Relaxed structures: Y2Zn6Ge3

Films of Y2Zn6Ge3 with (10-10) faces were cut to different thicknesses. Each has the bulk's composition, and bare surfaces. Indices refer to the conventional cell of the ordered crystal (P-62m). The in-plane lattice was held at the bulk's, and all atoms relaxed.

Y2Zn6Ge3 (P-62m), relaxed in PBEsol:
{"group": "P-62m", "cell": {"a": 7.469, "c": 3.958}, "sites": [["Ge", "3f", 0, 0.3895, 0], ["Y", "2d", "1/3", "2/3", 0.5], ["Zn", "3f", 0, 0.7172, 0], ["Zn", "3g", 0, 0.1911, 0.5]]}

The (10-10) surface of Y2Zn6Ge3 (P-62m), 6.5 Å film, relaxed in r2SCAN:
11
Lattice="3.9892 0 0 0 7.5269 0 0 0 18.0413" pbc="T T F"
Ge 1.995 2.205 6.487
Y 0 0.124 7.073
Zn 1.995 4.763 7.207
Zn 0 3.096 7.63
Zn 1.995 1.71 9.021
Zn 0 5.126 9.021
Ge 1.995 6.659 9.021
Zn 0 3.096 10.411
Zn 1.995 4.763 10.834
Y 0 0.124 10.969
Ge 1.995 2.205 11.554

The (10-10) surface of Y2Zn6Ge3 (P-62m), 6.5 Å film, relaxed in PBEsol:
11
Lattice="3.9579 0 0 0 7.4686 0 0 0 18.0413" pbc="T T F"
Ge 1.979 2.178 6.474
Y 0 0.119 7.097
Zn 1.979 4.713 7.238
Zn 0 3.059 7.649
Zn 1.979 1.727 9.021
Zn 0 5.101 9.021
Ge 1.979 6.643 9.021
Zn 0 3.059 10.392
Zn 1.979 4.713 10.803
Y 0 0.119 10.945
Ge 1.979 2.178 11.568

The (10-10) surface of Y2Zn6Ge3 (P-62m), 12.9 Å film, relaxed in r2SCAN:
22
Lattice="3.9892 0 0 0 7.5269 0 0 0 24.5094" pbc="T T F"
Ge 1.995 2.214 6.44
Y 0 0.153 7.122
Zn 1.995 4.775 7.189
Zn 0 3.134 7.586
Zn 1.995 1.661 8.981
Zn 0 5.165 9.044
Ge 1.995 6.673 9.052
Zn 0 2.979 10.177
Zn 1.995 4.8 10.847
Y 0 0.021 11.213
Ge 1.995 2.296 11.516
Ge 1.995 6.059 12.993
Y 0 3.784 13.296
Zn 1.995 1.037 13.663
Zn 0 6.743 14.333
Zn 0 1.402 15.465
Ge 1.995 2.91 15.457
Zn 1.995 5.425 15.528
Zn 0 6.897 16.923
Zn 1.995 1.011 17.321
Y 0 3.916 17.387
Ge 1.995 5.978 18.069

The (10-10) surface of Y2Zn6Ge3 (P-62m), 12.9 Å film, relaxed in PBEsol:
22
Lattice="3.9579 0 0 0 7.4686 0 0 0 24.5094" pbc="T T F"
Ge 1.979 2.181 6.457
Y 0 0.138 7.179
Zn 1.979 4.757 7.239
Zn 0 3.115 7.6
Zn 1.979 1.677 8.992
Zn 0 5.133 9.073
Ge 1.979 6.649 9.105
Zn 0 2.944 10.187
Zn 1.979 4.738 10.84
Y 0 0.017 11.234
Ge 1.979 2.259 11.536
Ge 1.979 5.993 12.974
Y 0 3.752 13.275
Zn 1.979 1.004 13.669
Zn 0 6.678 14.322
Zn 0 1.399 15.437
Ge 1.979 2.914 15.404
Zn 1.979 5.412 15.517
Zn 0 6.85 16.909
Zn 1.979 1.023 17.271
Y 0 3.872 17.33
Ge 1.979 5.915 18.053

The (10-10) surface of Y2Zn6Ge3 (P-62m), 19.4 Å film, relaxed in r2SCAN:
33
Lattice="3.9892 0 0 0 7.5269 0 0 0 30.9776" pbc="T T F"
Ge 1.995 2.207 6.392
Y 0 0.165 7.106
Zn 1.995 4.738 7.205
Zn 0 3.124 7.562
Zn 1.995 1.664 8.95
Zn 0 5.166 9.021
Ge 1.995 6.675 9.018
Zn 0 2.978 10.147
Zn 1.995 4.81 10.832
Y 0 0.02 11.16
Ge 1.995 2.31 11.495
Ge 1.995 6.068 12.967
Y 0 3.767 13.298
Zn 1.995 1.076 13.632
Zn 0 6.812 14.249
Zn 0 1.437 15.489
Ge 1.995 2.92 15.489
Zn 1.995 5.385 15.489
Zn 0 6.812 16.728
Zn 1.995 1.076 17.346
Y 0 3.767 17.679
Ge 1.995 6.068 18.01
Ge 1.995 2.31 19.483
Y 0 0.02 19.817
Zn 1.995 4.81 20.146
Zn 0 2.978 20.831
Zn 1.995 1.664 22.027
Zn 0 5.166 21.956
Ge 1.995 6.675 21.96
Zn 0 3.124 23.416
Zn 1.995 4.738 23.772
Y 0 0.165 23.872
Ge 1.995 2.207 24.586

The (10-10) surface of Y2Zn6Ge3 (P-62m), 19.4 Å film, relaxed in PBEsol:
33
Lattice="3.9579 0 0 0 7.4686 0 0 0 30.9776" pbc="T T F"
Ge 1.979 2.177 6.438
Y 0 0.15 7.18
Zn 1.979 4.725 7.269
Zn 0 3.104 7.607
Zn 1.979 1.681 8.991
Zn 0 5.137 9.07
Ge 1.979 6.652 9.093
Zn 0 2.953 10.19
Zn 1.979 4.75 10.848
Y 0 0.018 11.205
Ge 1.979 2.276 11.54
Ge 1.979 6.005 12.968
Y 0 3.736 13.316
Zn 1.979 1.052 13.667
Zn 0 6.748 14.255
Zn 0 1.427 15.489
Ge 1.979 2.913 15.489
Zn 1.979 5.361 15.489
Zn 0 6.748 16.723
Zn 1.979 1.052 17.311
Y 0 3.736 17.662
Ge 1.979 6.005 18.01
Ge 1.979 2.276 19.437
Y 0 0.018 19.773
Zn 1.979 4.75 20.129
Zn 0 2.953 20.788
Zn 0 5.137 21.907
Ge 1.979 6.652 21.885
Zn 1.979 1.681 21.987
Zn 0 3.104 23.371
Zn 1.979 4.725 23.709
Y 0 0.15 23.797
Ge 1.979 2.177 24.539
